Computed properties of Fe3Pd3PtNi2 (Cm)

This crystal was derived from Fe3Pt4Ni2 (C2/m) by replacing 75% of the Pt by Pd in an ordered pattern.

Method
VASP relaxed the cell in r2SCAN, with PBE PAW potentials (Fe, Ni, Pd, Pt), a 450 eV cutoff, Gaussian smearing of 0.1 eV. That geometry also served for OFR2 (VASP). A copy was also relaxed with PBEsol (VASP).

Computing times, on virtual CPUs of a shared AMD EPYC server
Method | k-points | One run
r2SCAN (VASP) | 9×9×4 | not given
PBEsol (VASP) | 9×9×4 | not given
OFR2 (VASP) | 9×9×4 | not given
PBEsol+DMFT (w2dynamics) | 10×10×4 | 34 min on 16 CPUs
One run is the wall time to compute the 9-atom cell from scratch, at fixed geometry with those k-points, plus any analysis of its bands, orbitals and charges, which differs between methods. DMFT's k-points and times are for primitive cells, which can have fewer atoms, and one run covers its bands and all the iterations of its loop.

r2SCAN tends to overstate a metal's moments. OFR2 is an orbital-free form of r2SCAN, made for metals, which takes the density's Laplacian in place of the kinetic energy density. The density of states is a broadened average over interpolated bands, and can be 20% or more from the value at the Fermi level itself. The spins were started parallel, and another order may lie lower.

Structure
The crystal is monoclinic (Cm). Its primitive cell in POSCAR format:
Fe3Pd3PtNi2
1.0
4.1451 -1.9098 -0.0036
4.1451 1.9098 -0.0036
-2.319 0 7.5359
Fe Ni Pd Pt
3 2 3 1
Direct
0.0007 0.0007 0.0016
0.3348 0.3348 0.44
0.666 0.666 0.5595
0.3201 0.3201 0.7629
0.6784 0.6784 0.2363
0.0124 0.0124 0.3362
0.9873 0.9873 0.666
0.6639 0.6639 0.8883
0.3364 0.3364 0.1091

Properties
Formation energy (eV/atom): r2SCAN gives −0.140, PBEsol gives −0.063
Spin moment per atom (μB): r2SCAN gives 1.38, PBEsol gives 1.26, OFR2 gives 1.32
Volume per atom (Å³): r2SCAN gives 13.25, PBEsol gives 12.81
Density of states within 0.4 eV of E_F (states/eV per atom): r2SCAN gives 0.69, PBEsol gives 0.92, OFR2 gives 0.82

It has no band gap in r2SCAN, and the states at the Fermi level are mainly Fe d and Ni d. The machine-learned potential SevenNet-0 has no result, as it relaxes the crystal to another structure. Dynamical mean-field theory (PBEsol+DMFT in w2dynamics; U = 6.6 eV and J = 0.82 eV on Fe d; U = 8.5 eV and J = 0.93 eV on Ni d; U = 5.1 eV and J = 0.7 eV on Pd d) describes the paramagnet at 600 K. Such results depend on U and J. The paramagnet is a bad metal, in which d electrons of Fe scatter too strongly to form quasiparticles, so it has no mass enhancement. It has unscreened d moments of up to 2.8 μB.